Computed properties of SrLuZn2Si2 (P-3m1)

This crystal was built from SrLaZn2Si2 (P-3m1) by replacing La by Lu.

We optimised the atoms and lattice with plane-wave r2SCAN in our DFT code, keeping the symmetry. For comparison we relaxed it with PBEsol (our DFT code).

Computing times, on virtual CPUs of a shared AMD EPYC server
Method | k-points | One run
r2SCAN (our DFT code) | 10×10×4 | 46 s on 1 CPU
PBEsol (our DFT code) | 10×10×4 | 25 s on 1 CPU
MS0 (VASP) | 10×10×4 | not given
MS2 (GPAW) | 10×10×4 | not given
HSE06 (our DFT code) | 8×8×3 | 52 s on 2 CPUs
HSE12s (our DFT code) | 8×8×3 | 59 s on 2 CPUs
One run is the wall time to compute the 6-atom cell from scratch, at fixed geometry with those k-points, plus any analysis of its bands, orbitals and charges, which differs between methods.

The plasma energy is the unscreened one, from the bands' slopes on the Fermi surface, which was sampled on a fine grid of its own, and not on the k-mesh. It is not the plasmon's energy, which is shifted by transitions between bands. Among metals that have been measured, Drude fits to optical data mostly come within 10% of such values for simple and noble metals. They are up to about 40% lower for transition metals and their compounds, and lower still for strongly correlated ones. The mean over directions is a root mean square, and can be far from the value in any one direction: here the values in the basal plane and along c differ by a factor of up to 2.9. The resistivity is only the part that phonons cause in a perfect, ordered crystal, by the Boltzmann equation with harmonic phonons and no thermal expansion. In tests, half of 74 compounds measured 1.1 to 2 times r2SCAN's value, or 1.2 to 2.1 times PBEsol's, in part from their defects. A quarter measured more, carbides often several times as much, and a few about a third less than was computed. The mean over directions is the inverse of the mean conductivity, and is near a polycrystal's value.

The crystal is trigonal (P-3m1). Its primitive cell in extended XYZ format, in Å:
6
Lattice="4.1331 0 0 -2.0665 3.5793 0 0 0 8.5136" pbc="T T T"
Si 0 2.386 6.149
Si 2.067 1.193 2.365
Zn 0 2.386 2.413
Zn 2.067 1.193 6.1
Sr 0 0 0
Lu 0 0 4.257

Formation energy (eV/atom): r2SCAN gives −0.555, PBEsol gives −0.515
Volume per atom (Å³): r2SCAN gives 20.99, PBEsol gives 20.39
Resistivity from phonons at 300 K (mean over directions), in μΩ cm: r2SCAN gives 48.3, PBEsol gives 42.4
Drude plasma energy (mean over directions), in eV: r2SCAN gives 3.23, PBEsol gives 3.50

It has no band gap in r2SCAN. It has none in HSE06 or HSE12s either.

At 0 K, r2SCAN finds no imaginary vibration in a supercell of 192 atoms.